Relaxed structures: As2Se3

Hydrostatic pressure was applied to As2Se3. The atoms and the lattice relaxed at each pressure.

As2Se3 (C2/m), at 1.5 GPa, relaxed in HSE06+D3 (VASP):
{"group": "C2/m", "cell": {"a": 13.285, "b": 3.69, "c": 9.301, "beta": 95.41}, "sites": [["As", "4i", 0.1121, 0, 0.4351], ["As", "4i", 0.2036, 0.5, 0.1385], ["Se", "4i", 0.0294, 0.5, 0.2863], ["Se", "4i", 0.1286, 0, 0.964], ["Se", "4i", 0.2261, 0.5, 0.6618]]}

As2Se3 (C2/m), at 1.5 GPa, relaxed in rev-vdW-DF2 (VASP):
{"group": "C2/m", "cell": {"a": 13.164, "b": 3.761, "c": 9.255, "beta": 96.3}, "sites": [["As", "4i", 0.1129, 0, 0.4451], ["As", "4i", 0.1986, 0.5, 0.138], ["Se", "4i", 0.0271, 0.5, 0.2855], ["Se", "4i", 0.1228, 0, 0.9606], ["Se", "4i", 0.2213, 0.5, 0.659]]}

As2Se3 (C2/m), at 1.5 GPa, relaxed in r2SCAN+D3(BJ) (VASP):
{"group": "C2/m", "cell": {"a": 13.287, "b": 3.714, "c": 9.293, "beta": 95.51}, "sites": [["As", "4i", 0.1136, 0, 0.4387], ["As", "4i", 0.2021, 0.5, 0.1384], ["Se", "4i", 0.0302, 0.5, 0.2873], ["Se", "4i", 0.1269, 0, 0.9639], ["Se", "4i", 0.2245, 0.5, 0.6614]]}

As2Se3 (C2/m), at 3 GPa, relaxed in HSE06+D3 (VASP):
{"group": "C2/m", "cell": {"a": 13.034, "b": 3.674, "c": 9.159, "beta": 95.71}, "sites": [["As", "4i", 0.1105, 0, 0.4387], ["As", "4i", 0.2019, 0.5, 0.1388], ["Se", "4i", 0.0268, 0.5, 0.2854], ["Se", "4i", 0.1258, 0, 0.9625], ["Se", "4i", 0.2246, 0.5, 0.6597]]}

As2Se3 (C2/m), at 3 GPa, relaxed in rev-vdW-DF2 (VASP):
{"group": "C2/m", "cell": {"a": 12.984, "b": 3.742, "c": 9.136, "beta": 96.5}, "sites": [["As", "4i", 0.1114, 0, 0.4474], ["As", "4i", 0.1972, 0.5, 0.1378], ["Se", "4i", 0.0247, 0.5, 0.2842], ["Se", "4i", 0.1208, 0, 0.9585], ["Se", "4i", 0.2205, 0.5, 0.6582]]}

As2Se3 (C2/m), at 3 GPa, relaxed in r2SCAN+D3(BJ) (VASP):
{"group": "C2/m", "cell": {"a": 13.068, "b": 3.698, "c": 9.162, "beta": 95.84}, "sites": [["As", "4i", 0.1123, 0, 0.4422], ["As", "4i", 0.2004, 0.5, 0.1385], ["Se", "4i", 0.0279, 0.5, 0.2862], ["Se", "4i", 0.1245, 0, 0.9622], ["Se", "4i", 0.2232, 0.5, 0.6597]]}

As2Se3 (C2/m), at 4.5 GPa, relaxed in HSE06+D3 (VASP):
{"group": "C2/m", "cell": {"a": 12.863, "b": 3.657, "c": 9.047, "beta": 95.88}, "sites": [["As", "4i", 0.1096, 0, 0.4416], ["As", "4i", 0.2005, 0.5, 0.1388], ["Se", "4i", 0.025, 0.5, 0.2846], ["Se", "4i", 0.1238, 0, 0.9612], ["Se", "4i", 0.2235, 0.5, 0.6585]]}

As2Se3 (C2/m), at 4.5 GPa, relaxed in rev-vdW-DF2 (VASP):
{"group": "C2/m", "cell": {"a": 12.852, "b": 3.724, "c": 9.034, "beta": 96.57}, "sites": [["As", "4i", 0.1103, 0, 0.4493], ["As", "4i", 0.1961, 0.5, 0.1377], ["Se", "4i", 0.023, 0.5, 0.2833], ["Se", "4i", 0.1192, 0, 0.9568], ["Se", "4i", 0.2199, 0.5, 0.6579]]}

As2Se3 (C2/m), at 4.5 GPa, relaxed in r2SCAN+D3(BJ) (VASP):
{"group": "C2/m", "cell": {"a": 12.905, "b": 3.682, "c": 9.056, "beta": 96.05}, "sites": [["As", "4i", 0.1112, 0, 0.4447], ["As", "4i", 0.199, 0.5, 0.1385], ["Se", "4i", 0.0261, 0.5, 0.2851], ["Se", "4i", 0.1227, 0, 0.9606], ["Se", "4i", 0.2223, 0.5, 0.6587]]}
